Relaxed structures: Hg5SeTe4

In Hg5SeTe4, every Hg atom was replaced by Cd or Pb. Each began in the structure of Hg5SeTe4, and the atoms and the lattice relaxed within its symmetry.

Hg5SeTe4 (R3m), relaxed in r2SCAN+rVV10 (our DFT code):
{"group": "R3m", "cell": {"a": 4.565, "c": 55.804}, "sites": [["Hg", "3a", 0, 0, 0.0004], ["Hg", "3a", 0, 0, 0.1971], ["Hg", "3a", 0, 0, 0.3945], ["Hg", "3a", 0, 0, 0.5987], ["Hg", "3a", 0, 0, 0.7956], ["Se", "3a", 0, 0, 0.3468], ["Te", "3a", 0, 0, 0.1467], ["Te", "3a", 0, 0, 0.5482], ["Te", "3a", 0, 0, 0.7452], ["Te", "3a", 0, 0, 0.9496]]}

Hg5SeTe4 (R3m), relaxed in HISS (our DFT code):
{"group": "R3m", "cell": {"a": 4.558, "c": 55.698}, "sites": [["Hg", "3a", 0, 0, 0], ["Hg", "3a", 0, 0, 0.2042], ["Hg", "3a", 0, 0, 0.4015], ["Hg", "3a", 0, 0, 0.6053], ["Hg", "3a", 0, 0, 0.8028], ["Se", "3a", 0, 0, 0.6531], ["Te", "3a", 0, 0, 0.0506], ["Te", "3a", 0, 0, 0.2546], ["Te", "3a", 0, 0, 0.4519], ["Te", "3a", 0, 0, 0.8533]]}

Hg5SeTe4 (R3m), relaxed in LDA (CP2K):
{"group": "R3m", "cell": {"a": 4.527, "c": 55.357}, "sites": [["Hg", "3a", 0, 0, 0.2044], ["Hg", "3a", 0, 0, 0.4013], ["Hg", "3a", 0, 0, 0.6057], ["Hg", "3a", 0, 0, 0.8028], ["Hg", "3a", 0, 0, 0.9994], ["Se", "3a", 0, 0, 0.6533], ["Te", "3a", 0, 0, 0.0504], ["Te", "3a", 0, 0, 0.2548], ["Te", "3a", 0, 0, 0.4518], ["Te", "3a", 0, 0, 0.8533]]}

Cd5SeTe4 (R3m), relaxed in HISS (our DFT code):
{"group": "R3m", "cell": {"a": 4.557, "c": 55.813}, "sites": [["Cd", "3a", 0, 0, 0.2043], ["Cd", "3a", 0, 0, 0.4013], ["Cd", "3a", 0, 0, 0.6058], ["Cd", "3a", 0, 0, 0.8028], ["Cd", "3a", 0, 0, 0.9996], ["Se", "3a", 0, 0, 0.6532], ["Te", "3a", 0, 0, 0.0503], ["Te", "3a", 0, 0, 0.2548], ["Te", "3a", 0, 0, 0.4518], ["Te", "3a", 0, 0, 0.8533]]}

Cd5SeTe4 (R3m), relaxed in LDA (CP2K):
{"group": "R3m", "cell": {"a": 4.507, "c": 55.099}, "sites": [["Cd", "3a", 0, 0, 0.0006], ["Cd", "3a", 0, 0, 0.1972], ["Cd", "3a", 0, 0, 0.3942], ["Cd", "3a", 0, 0, 0.5988], ["Cd", "3a", 0, 0, 0.7957], ["Se", "3a", 0, 0, 0.3466], ["Te", "3a", 0, 0, 0.1467], ["Te", "3a", 0, 0, 0.5482], ["Te", "3a", 0, 0, 0.7451], ["Te", "3a", 0, 0, 0.9498]]}

Pb5SeTe4 (R3m), unstable to distortion according to a learned potential, relaxed in PBEsol (our DFT code):
{"group": "R3m", "cell": {"a": 4.37, "c": 76.165}, "sites": [["Pb", "3a", 0, 0, 0.0026], ["Pb", "3a", 0, 0, 0.2061], ["Pb", "3a", 0, 0, 0.4034], ["Pb", "3a", 0, 0, 0.6075], ["Pb", "3a", 0, 0, 0.8047], ["Se", "3a", 0, 0, 0.6514], ["Te", "3a", 0, 0, 0.0484], ["Te", "3a", 0, 0, 0.2524], ["Te", "3a", 0, 0, 0.4497], ["Te", "3a", 0, 0, 0.8511]]}

Pb5SeTe4 (R3m), unstable to distortion according to a learned potential, relaxed in r2SCAN+rVV10 (our DFT code):
{"group": "R3m", "cell": {"a": 4.325, "c": 78.688}, "sites": [["Pb", "3a", 0, 0, 0.0026], ["Pb", "3a", 0, 0, 0.2059], ["Pb", "3a", 0, 0, 0.4033], ["Pb", "3a", 0, 0, 0.6073], ["Pb", "3a", 0, 0, 0.8046], ["Se", "3a", 0, 0, 0.6515], ["Te", "3a", 0, 0, 0.0486], ["Te", "3a", 0, 0, 0.2525], ["Te", "3a", 0, 0, 0.4498], ["Te", "3a", 0, 0, 0.8511]]}

Pb5SeTe4 (R3m), unstable to distortion according to a learned potential, relaxed in HISS (our DFT code):
{"group": "R3m", "cell": {"a": 4.332, "c": 81.302}, "sites": [["Pb", "3a", 0, 0, 0.0022], ["Pb", "3a", 0, 0, 0.2053], ["Pb", "3a", 0, 0, 0.4028], ["Pb", "3a", 0, 0, 0.6066], ["Pb", "3a", 0, 0, 0.804], ["Se", "3a", 0, 0, 0.6521], ["Te", "3a", 0, 0, 0.0492], ["Te", "3a", 0, 0, 0.253], ["Te", "3a", 0, 0, 0.4504], ["Te", "3a", 0, 0, 0.8517]]}

Pb5SeTe4 (R3m), unstable to distortion according to a learned potential, relaxed in LDA (CP2K):
{"group": "R3m", "cell": {"a": 4.219, "c": 77.65}, "sites": [["Pb", "3a", 0, 0, 0.0026], ["Pb", "3a", 0, 0, 0.206], ["Pb", "3a", 0, 0, 0.4033], ["Pb", "3a", 0, 0, 0.6075], ["Pb", "3a", 0, 0, 0.8046], ["Se", "3a", 0, 0, 0.6513], ["Te", "3a", 0, 0, 0.0484], ["Te", "3a", 0, 0, 0.2526], ["Te", "3a", 0, 0, 0.4497], ["Te", "3a", 0, 0, 0.8512]]}

Cd5SeTe4 (R3m), held on the lattice of Hg5SeTe4, relaxed in r2SCAN (our DFT code):
{"group": "R3m", "cell": {"a": 4.598, "c": 56.197}, "sites": [["Cd", "3a", 0, 0, 0.0004], ["Cd", "3a", 0, 0, 0.1973], ["Cd", "3a", 0, 0, 0.3942], ["Cd", "3a", 0, 0, 0.5988], ["Cd", "3a", 0, 0, 0.7957], ["Se", "3a", 0, 0, 0.3467], ["Te", "3a", 0, 0, 0.1467], ["Te", "3a", 0, 0, 0.5482], ["Te", "3a", 0, 0, 0.7451], ["Te", "3a", 0, 0, 0.9497]]}

Cd5SeTe4 (R3m), held on the lattice of Hg5SeTe4, relaxed in PBEsol (our DFT code):
{"group": "R3m", "cell": {"a": 4.555, "c": 55.671}, "sites": [["Cd", "3a", 0, 0, 0.0004], ["Cd", "3a", 0, 0, 0.1972], ["Cd", "3a", 0, 0, 0.3943], ["Cd", "3a", 0, 0, 0.5988], ["Cd", "3a", 0, 0, 0.7957], ["Se", "3a", 0, 0, 0.3467], ["Te", "3a", 0, 0, 0.1467], ["Te", "3a", 0, 0, 0.5482], ["Te", "3a", 0, 0, 0.7452], ["Te", "3a", 0, 0, 0.9496]]}

Cd5SeTe4 (R3m), held on the lattice of Hg5SeTe4, relaxed in HISS (our DFT code):
{"group": "R3m", "cell": {"a": 4.558, "c": 55.699}, "sites": [["Cd", "3a", 0, 0, 0.0004], ["Cd", "3a", 0, 0, 0.1973], ["Cd", "3a", 0, 0, 0.3943], ["Cd", "3a", 0, 0, 0.5988], ["Cd", "3a", 0, 0, 0.7957], ["Se", "3a", 0, 0, 0.3468], ["Te", "3a", 0, 0, 0.1467], ["Te", "3a", 0, 0, 0.5482], ["Te", "3a", 0, 0, 0.7451], ["Te", "3a", 0, 0, 0.9496]]}

Cd5SeTe4 (R3m), held on the lattice of Hg5SeTe4, relaxed in LDA (CP2K):
{"group": "R3m", "cell": {"a": 4.527, "c": 55.357}, "sites": [["Cd", "3a", 0, 0, 0.0005], ["Cd", "3a", 0, 0, 0.1972], ["Cd", "3a", 0, 0, 0.3942], ["Cd", "3a", 0, 0, 0.5988], ["Cd", "3a", 0, 0, 0.7957], ["Se", "3a", 0, 0, 0.3467], ["Te", "3a", 0, 0, 0.1467], ["Te", "3a", 0, 0, 0.5482], ["Te", "3a", 0, 0, 0.7451], ["Te", "3a", 0, 0, 0.9497]]}
